Crystal record: In3GaTe2SeS (P3m1)

This crystal was modelled from In3GaTe2Se2 (P3m1; itself made from InSe by substitution) by making a 1 + 1 superlattice of Se and S (0001) planes.

The geometry is from r2SCAN+D3(BJ) (VASP, 450 eV cutoff) under symmetry constraints. Values from rev-vdW-DF2 (VASP) and the machine-learned potential MACE-MPA-0+D3(BJ) follow a separate relaxation.

Computing times, on virtual CPUs of a shared Intel Xeon server
Method | k-points | One run
r2SCAN+D3(BJ) (VASP) | 8×8×2 | not given
r2SCAN+D3(BJ) (GPAW) | 8×8×2 | 3.3 min on 4 CPUs
rev-vdW-DF2 (VASP) | 8×8×2 | not given
r2SCAN (GPAW) | 8×8×2 | 2.9 min on 4 CPUs
HSE06@PBE (GPAW) | 4×4×1 | 47 s on 2 CPUs
MACE-MPA-0+D3(BJ) | n/a | under 1 s on 1 CPU
One run is the wall time to compute the 8-atom cell from scratch, at fixed geometry with those k-points, plus any analysis of its bands, orbitals and charges, which differs between methods.

Spin-orbit coupling is left out of the properties listed below, though the crystal holds Te. The formation energy's elemental references include the S8 molecule. A review of the runs doubts the band gap from HSE06@PBE (GPAW), as a single step from semilocal orbitals may not be sound here.

Band gap (eV): r2SCAN+D3(BJ) gives 0.50
Formation energy (eV/atom): r2SCAN+D3(BJ) gives −0.509, rev-vdW-DF2 gives −0.373, MACE-MPA-0+D3(BJ) gives −0.387
Volume per atom (Å³): r2SCAN+D3(BJ) gives 30.56, rev-vdW-DF2 gives 30.92, MACE-MPA-0+D3(BJ) gives 30.39
Bulk modulus (GPa): MACE-MPA-0+D3(BJ) gives 25

In r2SCAN+D3(BJ) the gap is nearly direct. Local-orbital PBEsol+D3 in the program GPAW disagrees on the band gap, giving 0.19 eV. LDA in the program GPAW disagrees on the band gap, giving 0.19 eV.

At 0 K, MACE-MPA-0+D3(BJ) finds no imaginary vibration in a supercell of 32 atoms.

The crystal is trigonal (P3m1). Its primitive cell in extended XYZ format, in Å:
8
Lattice="4.0651 0 0 -2.0325 3.5205 0 0 0 17.0837" pbc="T T T"
Ga 0 0 2.874
S 0 0 10.225
Se 2.033 1.173 1.842
In 2.033 1.173 11.285
In 0 0 5.482
In 2.033 1.173 14.068
Te 2.033 1.173 6.983
Te 0 0 15.575